Relaxed structures: Cd2SeTe

A uniaxial stress strained Cd2SeTe along [100]. Positive strain is tensile. Indices refer to the conventional cell of the ordered crystal (P4/nmm). The atoms and the rest of the lattice relaxed, so that the only stress is the imposed one.

Cd2SeTe (P4/nmm), -1.5% uniaxial strain along [100], relaxed in r2SCAN (VASP):
{"group": "Pmmn", "origin": 2, "cell": {"a": 4.113, "b": 4.202, "c": 11.855}, "sites": [["Cd", "2a", 0.25, 0.25, 0.1435], ["Cd", "2a", 0.25, 0.25, 0.6164], ["Se", "2a", 0.25, 0.25, 0.3824], ["Te", "2a", 0.25, 0.25, 0.87]]}

Cd2SeTe (P4/nmm), -1.5% uniaxial strain along [100], relaxed in PBEsol (GPAW):
{"group": "Pmmn", "origin": 2, "cell": {"a": 4.041, "b": 4.131, "c": 11.738}, "sites": [["Cd", "2a", 0.25, 0.25, 0.143], ["Cd", "2a", 0.25, 0.25, 0.617], ["Se", "2a", 0.25, 0.25, 0.382], ["Te", "2a", 0.25, 0.25, 0.8712]]}

Cd2SeTe (P4/nmm), +1.5% uniaxial strain along [100], relaxed in r2SCAN (VASP):
{"group": "Pmmn", "origin": 2, "cell": {"a": 4.15, "b": 4.238, "c": 11.768}, "sites": [["Cd", "2b", 0.25, 0.75, 0.1417], ["Cd", "2b", 0.25, 0.75, 0.616], ["Se", "2b", 0.25, 0.75, 0.3818], ["Te", "2b", 0.25, 0.75, 0.8698]]}

Cd2SeTe (P4/nmm), +1.5% uniaxial strain along [100], relaxed in PBEsol (GPAW):
{"group": "Pmmn", "origin": 2, "cell": {"a": 4.075, "b": 4.164, "c": 11.646}, "sites": [["Cd", "2b", 0.25, 0.75, 0.1405], ["Cd", "2b", 0.25, 0.75, 0.6165], ["Se", "2b", 0.25, 0.75, 0.3812], ["Te", "2b", 0.25, 0.75, 0.8709]]}

Cd2SeTe (P4/nmm), +3% uniaxial strain along [100], relaxed in r2SCAN (VASP):
{"group": "Pmmn", "origin": 2, "cell": {"a": 4.126, "b": 4.301, "c": 11.723}, "sites": [["Cd", "2b", 0.25, 0.75, 0.141], ["Cd", "2b", 0.25, 0.75, 0.6158], ["Se", "2b", 0.25, 0.75, 0.3815], ["Te", "2b", 0.25, 0.75, 0.8698]]}

Cd2SeTe (P4/nmm), +3% uniaxial strain along [100], relaxed in PBEsol (GPAW):
{"group": "Pmmn", "origin": 2, "cell": {"a": 4.051, "b": 4.225, "c": 11.591}, "sites": [["Cd", "2b", 0.25, 0.75, 0.1394], ["Cd", "2b", 0.25, 0.75, 0.6164], ["Se", "2b", 0.25, 0.75, 0.3808], ["Te", "2b", 0.25, 0.75, 0.8709]]}

Cd2SeTe (P4/nmm), +3% uniaxial strain along [100], other dimensions held, relaxed in r2SCAN (VASP):
{"group": "Pmmn", "origin": 2, "cell": {"a": 4.176, "b": 4.301, "c": 11.812}, "sites": [["Cd", "2b", 0.25, 0.75, 0.1425], ["Cd", "2b", 0.25, 0.75, 0.6157], ["Se", "2b", 0.25, 0.75, 0.3821], ["Te", "2b", 0.25, 0.75, 0.8691]]}

Cd2SeTe (P4/nmm), +3% uniaxial strain along [100], other dimensions held, relaxed in PBEsol (GPAW):
{"group": "Pmmn", "origin": 2, "cell": {"a": 4.102, "b": 4.225, "c": 11.698}, "sites": [["Cd", "2b", 0.25, 0.75, 0.1408], ["Cd", "2b", 0.25, 0.75, 0.6161], ["Se", "2b", 0.25, 0.75, 0.3814], ["Te", "2b", 0.25, 0.75, 0.8701]]}
